Relaxed structures: K4Cl3Br

In strained K4Cl3Br, one K atom in 16 (next to 6 Cl) was replaced by Ca, Sr or Ba. All runs used one cell of 32 atoms, in which the atoms and the lattice normal to the strained plane relaxed.

Ca substituting for K (next to 6 Cl) in K4Cl3Br (R-3m), under +1% of biaxial strain in the (0001) plane ({111} on the underlying cubic axes), 1 in 16, relaxed in PBEsol:
{"group": "R3m", "cell": {"a": 9.022, "c": 43.643}, "sites": [["Br", "3a", 0, 0, 0.5], ["Br", "9b", 0.0019, 0.501, 0.5005], ["Ca", "3a", 0, 0, 0.6262], ["Cl", "3a", 0, 0, 0.2525], ["Cl", "3a", 0, 0, 0.7478], ["Cl", "3a", 0, 0, 0.9998], ["Cl", "9b", 0.0396, 0.5198, 0.2568], ["Cl", "9b", 0.1683, 0.3366, 0.0803], ["Cl", "9b", 0.186, 0.3719, 0.3289], ["K", "3a", 0, 0, 0.1218], ["K", "3a", 0, 0, 0.374], ["K", "3a", 0, 0, 0.8778], ["K", "9b", 0.0001, 0.5, 0.1219], ["K", "9b", 0.0003, 0.5001, 0.6261], ["K", "9b", 0.0007, 0.5004, 0.8778], ["K", "9b", 0.1669, 0.3339, 0.7077]]}

Sr substituting for K (next to 6 Cl) in K4Cl3Br (R-3m), under +1% of biaxial strain in the (0001) plane ({111} on the underlying cubic axes), 1 in 16, relaxed in PBEsol:
{"group": "R3m", "cell": {"a": 9.022, "c": 43.964}, "sites": [["Br", "3a", 0, 0, 0.5001], ["Br", "9b", 0.0017, 0.5008, 0.5], ["Cl", "3a", 0, 0, 0.2523], ["Cl", "3a", 0, 0, 0.7477], ["Cl", "3a", 0, 0, 0.9999], ["Cl", "9b", 0.0257, 0.5128, 0.2551], ["Cl", "9b", 0.1681, 0.3363, 0.0807], ["Cl", "9b", 0.1792, 0.3584, 0.3306], ["K", "3a", 0, 0, 0.1219], ["K", "3a", 0, 0, 0.3743], ["K", "3a", 0, 0, 0.8775], ["K", "9b", 0.0001, 0.5001, 0.6261], ["K", "9b", 0.0003, 0.5002, 0.1219], ["K", "9b", 0.003, 0.5015, 0.877], ["K", "9b", 0.168, 0.3361, 0.7084], ["Sr", "3a", 0, 0, 0.6262]]}

Ba substituting for K (next to 6 Cl) in K4Cl3Br (R-3m), under +1% of biaxial strain in the (0001) plane ({111} on the underlying cubic axes), 1 in 16, relaxed in PBEsol:
{"group": "R3m", "cell": {"a": 9.022, "c": 44.351}, "sites": [["Ba", "3a", 0, 0, 0.6261], ["Br", "3a", 0, 0, 0.5002], ["Br", "9b", 0.0015, 0.5007, 0.4996], ["Cl", "3a", 0, 0, 0], ["Cl", "3a", 0, 0, 0.2523], ["Cl", "3a", 0, 0, 0.7478], ["Cl", "9b", 0.0121, 0.5061, 0.2534], ["Cl", "9b", 0.1679, 0.3359, 0.0813], ["Cl", "9b", 0.1726, 0.3452, 0.3323], ["K", "3a", 0, 0, 0.122], ["K", "3a", 0, 0, 0.3749], ["K", "3a", 0, 0, 0.877], ["K", "9b", 0.0001, 0.5, 0.6261], ["K", "9b", 0.0004, 0.5002, 0.1219], ["K", "9b", 0.0052, 0.5026, 0.8763], ["K", "9b", 0.169, 0.3381, 0.7092]]}
